Relaxed structures: ScAlGe

Films of ScAlGe with (010) faces were cut to different thicknesses. Each has the bulk's composition, and bare surfaces. The in-plane lattice was held at the bulk's, and all atoms relaxed.

The (010) surface of ScAlGe (Cmcm), 4.9 Å film, relaxed in r2SCAN (VASP):
6
Lattice="5.5134 0 0 0 3.9187 0 0 0 16.6738" pbc="T T F"
Sc 1.378 0 6.825
Ge 4.135 0 6.921
Al 0 1.959 8.337
Al 2.757 1.959 8.337
Ge 1.378 0 9.753
Sc 4.135 0 9.848

The (010) surface of ScAlGe (Cmcm), 4.9 Å film, relaxed in PBEsol (GPAW):
6
Lattice="5.492 0 0 0 3.9274 0 0 0 16.6738" pbc="T T F"
Sc 1.373 0 6.843
Ge 4.119 0 6.914
Al 0 1.964 8.337
Al 2.746 1.964 8.337
Ge 1.373 0 9.76
Sc 4.119 0 9.831

The (010) surface of ScAlGe (Cmcm), 9.8 Å film, relaxed in r2SCAN (VASP):
12
Lattice="5.5134 0 0 0 3.9187 0 0 0 21.5719" pbc="T T F"
Sc 1.378 0 6.721
Ge 4.135 0 6.942
Al 2.792 1.959 8.282
Al 5.478 1.959 8.282
Ge 1.378 0 9.484
Sc 4.135 0 10.111
Sc 1.378 1.959 11.461
Ge 4.135 1.959 12.088
Al 0.036 0 13.29
Al 2.721 0 13.29
Ge 1.378 1.959 14.63
Sc 4.135 1.959 14.851

The (010) surface of ScAlGe (Cmcm), 9.8 Å film, relaxed in PBEsol (GPAW):
12
Lattice="5.492 0 0 0 3.9274 0 0 0 21.5719" pbc="T T F"
Sc 1.373 0 6.778
Ge 4.119 0 6.963
Al 2.779 1.964 8.319
Al 5.459 1.964 8.319
Ge 1.373 0 9.528
Sc 4.119 0 10.104
Sc 1.373 1.964 11.468
Ge 4.119 1.964 12.044
Al 0.033 0 13.253
Al 2.713 0 13.253
Ge 1.373 1.964 14.609
Sc 4.119 1.964 14.794

The (010) surface of ScAlGe (Cmcm), 19.6 Å film, relaxed in r2SCAN (VASP):
24
Lattice="5.5134 0 0 0 3.9187 0 0 0 31.3681" pbc="T T F"
Sc 1.378 0 6.646
Ge 4.135 0 6.853
Al 2.795 1.959 8.204
Al 5.475 1.959 8.204
Ge 1.378 0 9.396
Sc 4.135 0 10.031
Sc 1.378 1.959 11.338
Ge 4.135 1.959 12.039
Al 0 0 13.199
Al 2.757 0 13.199
Ge 1.378 1.959 14.351
Sc 4.135 1.959 15.059
Sc 1.378 0 16.309
Ge 4.135 0 17.017
Al 0 1.959 18.169
Al 2.756 1.959 18.169
Ge 1.378 0 19.329
Sc 4.135 0 20.03
Sc 1.378 1.959 21.337
Ge 4.135 1.959 21.972
Al 0.038 0 23.164
Al 2.718 0 23.164
Ge 1.378 1.959 24.515
Sc 4.135 1.959 24.723

The (010) surface of ScAlGe (Cmcm), 19.6 Å film, relaxed in PBEsol (GPAW):
24
Lattice="5.492 0 0 0 3.9274 0 0 0 31.3681" pbc="T T F"
Sc 1.373 0 6.761
Ge 4.119 0 6.945
Al 2.781 1.964 8.305
Al 5.457 1.964 8.305
Ge 1.373 0 9.501
Sc 4.119 0 10.098
Sc 1.373 1.964 11.401
Ge 4.119 1.964 12.065
Al 2.747 0 13.23
Al 5.491 0 13.23
Ge 1.373 1.964 14.384
Sc 4.119 1.964 15.063
Sc 1.373 0 16.305
Ge 4.119 0 16.984
Al 0.001 1.964 18.138
Al 2.745 1.964 18.138
Ge 1.373 0 19.303
Sc 4.119 0 19.967
Sc 1.373 1.964 21.27
Ge 4.119 1.964 21.868
Al 0.035 0 23.063
Al 2.711 0 23.063
Ge 1.373 1.964 24.423
Sc 4.119 1.964 24.607
